Relaxed structures: Mg2Zn2S3Te

Hydrostatic pressure was applied to Mg2Zn2S3Te. The atoms and the lattice relaxed at each pressure.

Mg2Zn2S3Te (Amm2), relaxed in HSE06:
{"group": "Amm2", "cell": {"a": 4.03, "b": 8.147, "c": 11.501}, "sites": [["Mg", "2b", 0.5, 0, 0.5241], ["Mg", "2b", 0.5, 0, 0.9953], ["S", "2a", 0, 0, 0.8653], ["S", "4e", 0.5, 0.2446, 0.1297], ["Te", "2a", 0, 0, 0.37], ["Zn", "4d", 0, 0.2364, 0.743]]}

Mg2Zn2S3Te (Amm2), relaxed in r2SCAN+rVV10:
{"group": "Amm2", "cell": {"a": 4.0, "b": 8.093, "c": 11.436}, "sites": [["Mg", "2b", 0.5, 0, 0.5255], ["Mg", "2b", 0.5, 0, 0.9944], ["S", "2a", 0, 0, 0.8635], ["S", "4e", 0.5, 0.2433, 0.1304], ["Te", "2a", 0, 0, 0.3702], ["Zn", "4d", 0, 0.2371, 0.7428]]}

Mg2Zn2S3Te (Amm2), at 1 GPa, relaxed in HSE06:
{"group": "Amm2", "cell": {"a": 4.006, "b": 8.105, "c": 11.436}, "sites": [["Mg", "2b", 0.5, 0, 0.5249], ["Mg", "2b", 0.5, 0, 0.9948], ["S", "2a", 0, 0, 0.865], ["S", "4e", 0.5, 0.2437, 0.1296], ["Te", "2a", 0, 0, 0.3705], ["Zn", "4d", 0, 0.2367, 0.7428]]}

Mg2Zn2S3Te (Amm2), at 1 GPa, relaxed in PBEsol:
{"group": "Amm2", "cell": {"a": 3.965, "b": 8.041, "c": 11.372}, "sites": [["Mg", "2b", 0.5, 0, 0.5275], ["Mg", "2b", 0.5, 0, 0.9929], ["S", "2a", 0, 0, 0.8614], ["S", "4e", 0.5, 0.2411, 0.1311], ["Te", "2a", 0, 0, 0.3709], ["Zn", "4d", 0, 0.238, 0.7426]]}

Mg2Zn2S3Te (Amm2), at 1 GPa, relaxed in r2SCAN:
{"group": "Amm2", "cell": {"a": 3.994, "b": 8.081, "c": 11.411}, "sites": [["Mg", "2b", 0.5, 0, 0.5256], ["Mg", "2b", 0.5, 0, 0.9943], ["S", "2a", 0, 0, 0.8636], ["S", "4e", 0.5, 0.2432, 0.1302], ["Te", "2a", 0, 0, 0.3704], ["Zn", "4d", 0, 0.2372, 0.7428]]}

Mg2Zn2S3Te (Amm2), at 1 GPa, relaxed in r2SCAN+rVV10:
{"group": "Amm2", "cell": {"a": 3.977, "b": 8.053, "c": 11.375}, "sites": [["Mg", "2b", 0.5, 0, 0.5264], ["Mg", "2b", 0.5, 0, 0.9938], ["S", "2a", 0, 0, 0.863], ["S", "4e", 0.5, 0.2423, 0.1303], ["Te", "2a", 0, 0, 0.3709], ["Zn", "4d", 0, 0.2376, 0.7427]]}

Mg2Zn2S3Te (Amm2), at 2 GPa, relaxed in HSE06:
{"group": "Amm2", "cell": {"a": 3.983, "b": 8.066, "c": 11.374}, "sites": [["Mg", "2b", 0.5, 0, 0.5258], ["Mg", "2b", 0.5, 0, 0.9943], ["S", "2a", 0, 0, 0.8645], ["S", "4e", 0.5, 0.2427, 0.1295], ["Te", "2a", 0, 0, 0.371], ["Zn", "4d", 0, 0.2371, 0.7427]]}

Mg2Zn2S3Te (Amm2), at 2 GPa, relaxed in PBEsol:
{"group": "Amm2", "cell": {"a": 3.943, "b": 8.002, "c": 11.309}, "sites": [["Mg", "2b", 0.5, 0, 0.5291], ["Mg", "2b", 0.5, 0, 0.9918], ["S", "2a", 0, 0, 0.8605], ["S", "4e", 0.5, 0.2396, 0.1309], ["Te", "2a", 0, 0, 0.372], ["Zn", "4d", 0, 0.2389, 0.7424]]}

Mg2Zn2S3Te (Amm2), at 2 GPa, relaxed in r2SCAN:
{"group": "Amm2", "cell": {"a": 3.972, "b": 8.042, "c": 11.351}, "sites": [["Mg", "2b", 0.5, 0, 0.5266], ["Mg", "2b", 0.5, 0, 0.9937], ["S", "2a", 0, 0, 0.8631], ["S", "4e", 0.5, 0.2421, 0.1301], ["Te", "2a", 0, 0, 0.371], ["Zn", "4d", 0, 0.2377, 0.7427]]}

Mg2Zn2S3Te (Amm2), at 2 GPa, relaxed in r2SCAN+rVV10:
{"group": "Amm2", "cell": {"a": 3.956, "b": 8.015, "c": 11.316}, "sites": [["Mg", "2b", 0.5, 0, 0.5275], ["Mg", "2b", 0.5, 0, 0.993], ["S", "2a", 0, 0, 0.8624], ["S", "4e", 0.5, 0.2411, 0.1301], ["Te", "2a", 0, 0, 0.3716], ["Zn", "4d", 0, 0.2382, 0.7426]]}

Mg2Zn2S3Te (Amm2), at 3 GPa, relaxed in HSE06:
{"group": "Amm2", "cell": {"a": 3.963, "b": 8.029, "c": 11.316}, "sites": [["Mg", "2b", 0.5, 0, 0.5268], ["Mg", "2b", 0.5, 0, 0.9936], ["S", "2a", 0, 0, 0.864], ["S", "4e", 0.5, 0.2417, 0.1294], ["Te", "2a", 0, 0, 0.3717], ["Zn", "4d", 0, 0.2376, 0.7426]]}

Mg2Zn2S3Te (Amm2), at 3 GPa, relaxed in PBEsol:
{"group": "Amm2", "cell": {"a": 3.922, "b": 7.967, "c": 11.247}, "sites": [["Mg", "2b", 0.5, 0, 0.5309], ["Mg", "2b", 0.5, 0, 0.9906], ["S", "2a", 0, 0, 0.8594], ["S", "4e", 0.5, 0.2378, 0.1307], ["Te", "2a", 0, 0, 0.3733], ["Zn", "4d", 0, 0.2401, 0.7423]]}

Mg2Zn2S3Te (Amm2), at 3 GPa, relaxed in r2SCAN:
{"group": "Amm2", "cell": {"a": 3.951, "b": 8.006, "c": 11.294}, "sites": [["Mg", "2b", 0.5, 0, 0.5277], ["Mg", "2b", 0.5, 0, 0.993], ["S", "2a", 0, 0, 0.8625], ["S", "4e", 0.5, 0.241, 0.13], ["Te", "2a", 0, 0, 0.3718], ["Zn", "4d", 0, 0.2383, 0.7425]]}

Mg2Zn2S3Te (Amm2), at 3 GPa, relaxed in r2SCAN+rVV10:
{"group": "Amm2", "cell": {"a": 3.936, "b": 7.981, "c": 11.259}, "sites": [["Mg", "2b", 0.5, 0, 0.5288], ["Mg", "2b", 0.5, 0, 0.9921], ["S", "2a", 0, 0, 0.8616], ["S", "4e", 0.5, 0.2399, 0.13], ["Te", "2a", 0, 0, 0.3726], ["Zn", "4d", 0, 0.239, 0.7424]]}

Mg2Zn2S3Te (Amm2), at 4 GPa, relaxed in HSE06:
{"group": "Amm2", "cell": {"a": 3.943, "b": 7.995, "c": 11.259}, "sites": [["Mg", "2b", 0.5, 0, 0.528], ["Mg", "2b", 0.5, 0, 0.9928], ["S", "2a", 0, 0, 0.8633], ["S", "4e", 0.5, 0.2405, 0.1292], ["Te", "2a", 0, 0, 0.3725], ["Zn", "4d", 0, 0.2383, 0.7425]]}

Mg2Zn2S3Te (Amm2), at 4 GPa, relaxed in PBEsol:
{"group": "Amm2", "cell": {"a": 3.903, "b": 7.935, "c": 11.184}, "sites": [["Mg", "2b", 0.5, 0, 0.533], ["Mg", "2b", 0.5, 0, 0.989], ["S", "2a", 0, 0, 0.8579], ["S", "4e", 0.5, 0.2359, 0.1304], ["Te", "2a", 0, 0, 0.3749], ["Zn", "4d", 0, 0.2416, 0.7421]]}

Mg2Zn2S3Te (Amm2), at 4 GPa, relaxed in r2SCAN+rVV10:
{"group": "Amm2", "cell": {"a": 3.918, "b": 7.949, "c": 11.202}, "sites": [["Mg", "2b", 0.5, 0, 0.5303], ["Mg", "2b", 0.5, 0, 0.9911], ["S", "2a", 0, 0, 0.8607], ["S", "4e", 0.5, 0.2384, 0.1298], ["Te", "2a", 0, 0, 0.3737], ["Zn", "4d", 0, 0.24, 0.7423]]}
